Relaxed structures: Li2TaNbS6

One point defect at a time was put into Li2TaNbS6: Li vacancy (site 1 of 2); Nb-on-Li antisite (site 2 of 2); Cu interstitial. The perfect cell has 30 atoms. Its lattice was held, and the atoms relaxed.

Li2TaNbS6 (R3), relaxed in PBEsol (GPAW):
{"group": "R3", "cell": {"a": 6.153, "c": 17.425}, "sites": [["Li", "3a", 0, 0, 0.3468], ["Li", "3a", 0, 0, 0.6514], ["Nb", "3a", 0, 0, 0.1529], ["S", "9b", 0.0094, 0.361, 0.4194], ["S", "9b", 0.0277, 0.6862, 0.9146], ["Ta", "3a", 0, 0, 0.8467]]}

A neutral Li vacancy (site 1 of 2) in Li2TaNbS6 (R3), 30-atom cell, spin-polarized, relaxed in PBEsol (GPAW):
29
Lattice="0 3.0767 5.3291 0 3.0767 -5.3291 -17.4251 0 0" pbc="T T T"
S -13.11 3.963 -3.602
S -15.928 2.199 -3.517
S -7.313 4.147 -3.392
S -7.313 1.142 -1.896
Nb -14.256 3.077 -1.776
Ta -8.951 3.077 -1.776
Li -5.567 3.077 -1.776
Li -0.2 3.077 -1.776
S -15.928 5.023 -1.666
S -13.11 1.053 -1.631
S -15.928 2.008 -0.146
S -13.11 4.215 -0.096
Ta -14.687 0 0
Li -6.061 0 0
Nb -2.665 0 0
S -10.14 2.164 0.031
S -7.313 3.941 -0.041
S -4.322 1.942 0.105
S -1.501 4.128 0.143
S -4.322 5.092 1.629
S -1.501 1.136 1.683
Li -17.145 3.077 1.776
Li -11.838 3.077 1.776
Nb -8.569 3.077 1.776
Ta -3.134 3.077 1.776
S -10.14 5.045 1.858
S -10.14 2.022 3.44
S -1.501 3.966 3.504
S -4.322 2.197 3.595

A neutral Nb-on-Li antisite (site 2 of 2) in Li2TaNbS6 (R3), 30-atom cell, spin-polarized, relaxed in PBEsol (GPAW):
30
Lattice="0 3.0767 5.3291 0 3.0767 -5.3291 -17.4251 0 0" pbc="T T T"
S -13.092 3.959 -3.597
S -15.923 2.19 -3.515
S -7.235 4.098 -3.523
S -7.235 1.054 -1.787
Nb -14.285 3.077 -1.776
Ta -8.746 3.077 -1.776
Li -5.644 3.077 -1.776
Li -0.222 3.077 -1.776
S -15.923 5.025 -1.675
S -13.092 1.059 -1.63
S -15.923 2.015 -0.14
S -13.092 4.213 -0.102
Ta -14.723 0 0
Li -11.358 0 0
Nb -5.808 0 0
Nb -3.054 0 0
S -10.044 2.165 0.01
S -7.235 4.079 -0.019
S -4.456 2.037 0.11
S -1.605 4.14 0.082
S -1.605 1.078 1.703
S -4.456 5.04 1.709
Li -17.17 3.077 1.776
Li -11.823 3.077 1.776
Nb -8.627 3.077 1.776
Ta -2.849 3.077 1.776
S -10.044 5.062 1.87
S -10.044 2.002 3.449
S -4.456 2.153 3.51
S -1.605 4.013 3.544
